Relaxed structures: SrCaTi2N4

In SrCaTi2N4, every Ca atom was replaced by Mg or Ba. Each began in the structure of SrCaTi2N4, and the atoms and the lattice relaxed within its symmetry.

SrBaTi2N4 (P4mm), relaxed in PBEsol (VASP):
{"group": "P4mm", "cell": {"a": 3.91, "c": 7.806}, "sites": [["Ba", "1b", 0.5, 0.5, 0.3219], ["N", "1a", 0, 0, 0.3457], ["N", "1b", 0.5, 0.5, 0.9762], ["N", "2c", 0, 0.5, 0.6625], ["Sr", "1a", 0, 0, 0.9894], ["Ti", "1a", 0, 0, 0.5784], ["Ti", "1b", 0.5, 0.5, 0.7424]]}
